Crystal record: MgFeO4 (Pnc2)

This crystal was modelled from MgRuO4 (Pnc2) by replacing Ru by Fe.

How was it computed?
The geometry is from r2SCAN (our DFT code, 500 eV cutoff) under symmetry constraints. Single-point runs followed with optB88-vdW+U (VASP; U = 4 eV on Fe d). Values from the hybrid HSE06 (our DFT code) and PBEsol (our DFT code) follow a separate relaxation.

Computing times, on virtual CPUs of a shared Intel Xeon server
Method | k-points | One run
r2SCAN (our DFT code) | 6×7×6 | 2.4 min on 2 CPUs
PBEsol (our DFT code) | 6×7×6 | 2 min on 1 CPU
optB88-vdW+U (VASP) | 6×7×6 | not given
revTPSS (VASP) | 6×7×6 | not given
r2SCAN+SOC (VASP) | 6×7×6 | not given
TM (VASP) | 6×7×6 | not given
HSE06 (our DFT code) | 6×7×6 | 1.7 min on 12 CPUs
PBEsol+DMFT (w2dynamics) | 8×8×6 | not given
One run is the wall time to compute the 12-atom cell from scratch, at fixed geometry with those k-points, plus any analysis of its bands, orbitals and charges, which differs between methods. DMFT's k-points and times are for primitive cells, which can have fewer atoms, and one run covers its bands and all the iterations of its loop.

The density of states is a broadened average over interpolated bands, and can be 20% or more from the value at the Fermi level itself. Bulk MgFeO4 was computed with parallel spins. At its relaxed geometry under PBEsol, the lower of two antiparallel starts ends about 90 meV per magnetic atom higher, and no other order was tried. That test may not hold for r2SCAN, which finds much larger moments.

Where are the atoms?
The crystal is orthorhombic, Pnc2 (No. 30), with a = 4.803 Å, b = 4.504 Å, c = 5.470 Å. Its sites are O 4c (0.172, 0.175, 0.282), 4c (0.638, 0.250, 0.043); Mg 2a (0, 0, 0.977); Fe 2b (1/2, 0, 0.334).

What is known of its stability?
At 0 K, r2SCAN finds no imaginary vibration at the zone centre.

What does the calculation predict?
Property | r2SCAN | HSE06 | PBEsol | optB88-vdW+U
Band gap (eV) | 0.14 | 1.05 | 0.00 | 0.00
Formation energy (eV/atom) | −1.487 | −1.157 | −1.415 | n/a
Spin moment per atom (μB) | 0.33 | 0.33 | 0.33 | 0.34
Volume per atom (Å³) | 9.86 | 9.94 | 9.82 | n/a
Bulk modulus (GPa) | n/a | n/a | 122 | n/a
Density of states within 0.4 eV of E_F (states/eV per atom) | n/a | n/a | 0.39 | 0.24
Shear modulus (GPa) | n/a | n/a | 43 | n/a

The r2SCAN gap is so narrow that the bands may be crossed or inverted. The machine-learned potential MACE-MPA-0 disagrees on the volume per atom, giving 10.74 Å³. Dynamical mean-field theory (PBEsol+DMFT in w2dynamics; U = 7.2 eV and J = 0.82 eV on Fe d; a static U of 8 eV on O p) describes the paramagnet at 600 K. Such results depend on U and J, and some true Mott insulators stay metals. The paramagnet is a bad metal, in which d electrons of Fe scatter too strongly to form quasiparticles, so it has no mass enhancement. It has unscreened d moments of up to 2.0 μB.